Tetragonal Y4BiP3S4 from first principles

This crystal was built from YAsS (Pnma) by replacing As by Bi, then replacing 75% of the Bi by P in an ordered pattern.

r2SCAN: meta-GGA DFT (our DFT code), gave the structure
PBEsol: plane-wave DFT (our DFT code), relaxed for itself
PET-OMat-S: machine-learned potential, relaxed for itself
SG4: plane-wave DFT (VASP), relaxed for itself

Computing times, on virtual CPUs of a shared AMD EPYC server
Method | k-points | One run
r2SCAN (our DFT code) | 6×6×6 | 85 s on 1 CPU
r2SCAN (VASP) | 6×6×6 | not given
PBEsol (our DFT code) | 6×6×6 | 56 s on 1 CPU
SG4 (VASP) | 6×6×6 | not given
r2SCAN+D3(BJ)-ATM (our DFT code) | 6×6×6 | 47 s on 1 CPU
HSE06 (our DFT code) | 6×6×6 | 78 s on 8 CPUs
PET-OMat-S | n/a | under 1 s on 1 CPU
One run is the wall time to compute the 12-atom cell from scratch, at fixed geometry with those k-points, plus any analysis of its bands, orbitals and charges, which differs between methods.

A machine-learned potential finds that this structure, once disturbed, distorts and gains at least 37 meV per atom. The formation energy's elemental references include orthorhombic P and the S8 molecule. SG4 is a GGA for solids, built on the semiclassical atom's expansion to fourth order.

The crystal is tetragonal (I-42m). Its primitive cell in extended XYZ format, in Å:
12
Lattice="0 -3.8304 3.8304 0 -3.8304 -3.8304 8.5256 3.8304 0" pbc="T T T"
S 5.337 0.935 0.958
S 5.337 -2.85 0.958
S 3.189 -0.958 -0.98
S 3.189 -4.788 -0.935
P 0 -2.873 -0.958
P 0 -2.873 2.873
P 0 -0.958 0.958
Bi 0 -4.788 0.958
Y 2.488 -2.932 -2.873
Y 2.488 -2.813 0.958
Y 6.038 -0.958 -1.017
Y 6.038 -0.958 2.932

At 0 K, PET-OMat-S finds it unstable, with imaginary vibration at the zone centre (down to 277i cm⁻¹).

Method | Formation energy (eV/atom) | Volume per atom (Å³)
r2SCAN | −1.697 | 20.85
PBEsol | −1.565 | 20.07
PET-OMat-S | −1.457 | 20.96
SG4 | −1.525 | 19.90

It has no band gap in r2SCAN.